YHf2Co3 (P4/mmm)

The starting structure is a calculated one from the Alexandria database (agm005776497).

PBEsol: plane-wave DFT (VASP), gave the structure
SevenNet-l3i5: machine-learned potential, relaxed for itself
r2SCAN: meta-GGA DFT (GPAW), at the PBEsol geometry
rMS-RPBEl: meta-GGA DFT (VASP), at the PBEsol geometry

Computing times, on virtual CPUs of a shared AMD EPYC server
Method | k-points | One run
PBEsol (VASP) | 12×12×4 | not given
r2SCAN (GPAW) | 12×12×4 | 6.8 min on 8 CPUs
rMS-RPBEl (VASP) | 12×12×4 | not given
SevenNet-l3i5 | n/a | under 1 s on 1 CPU
PBEsol+DMFT (w2dynamics) | 14×14×4 | not given
One run is the wall time to compute the 6-atom cell from scratch, at fixed geometry with those k-points, plus any analysis of its bands, orbitals and charges, which differs between methods. DMFT's k-points and times are for primitive cells, which can have fewer atoms, and one run covers its bands and all the iterations of its loop.

rMS-RPBEl is a regularised meta-GGA “made simple”, meant for molecules on metals. The density of states is a broadened average over interpolated bands, and can be 20% or more from the value at the Fermi level itself. The spins were started parallel, and another order may lie lower.

The crystal is tetragonal (P4/mmm). Its primitive cell in POSCAR format:
YHf2Co3
1.0
3.1463 0 0
0 3.1463 0
0 0 9.6924
Co Y Hf
3 1 2
Direct
0.5 0.5 0.5
0.5 0.5 0.1977
0.5 0.5 0.8023
0 0 0
0 0 0.3391
0 0 0.6609

Property | Method and value
Formation energy (eV/atom) | PBEsol gives −0.337, SevenNet-l3i5 gives −0.363
Spin moment per atom (μB) | PBEsol gives 0.26, r2SCAN gives 0.38, rMS-RPBEl gives 0.39
Volume per atom (Å³) | PBEsol gives 15.99, SevenNet-l3i5 gives 17.05
Bulk modulus (GPa) | SevenNet-l3i5 gives 127
Density of states at E_F (states/eV per atom) | PBEsol gives 0.82, r2SCAN gives 0.32, rMS-RPBEl gives 0.36

It has no band gap in PBEsol, and the states at the Fermi level are mainly Co d. With 15×15×5 k-points in place of 12×12×4, PBEsol converged to another spin state. Dynamical mean-field theory (PBEsol+DMFT in w2dynamics; U = 7.3 eV and J = 0.88 eV on Co d) describes the paramagnet at 600 K. Such results depend on U and J. The paramagnet is a Fermi liquid. It has a mass enhancement of 1.6 and no large unscreened d moment.

At 0 K, SevenNet-l3i5 finds it unstable, with imaginary vibration in a supercell of 24 atoms (down to 49i cm⁻¹).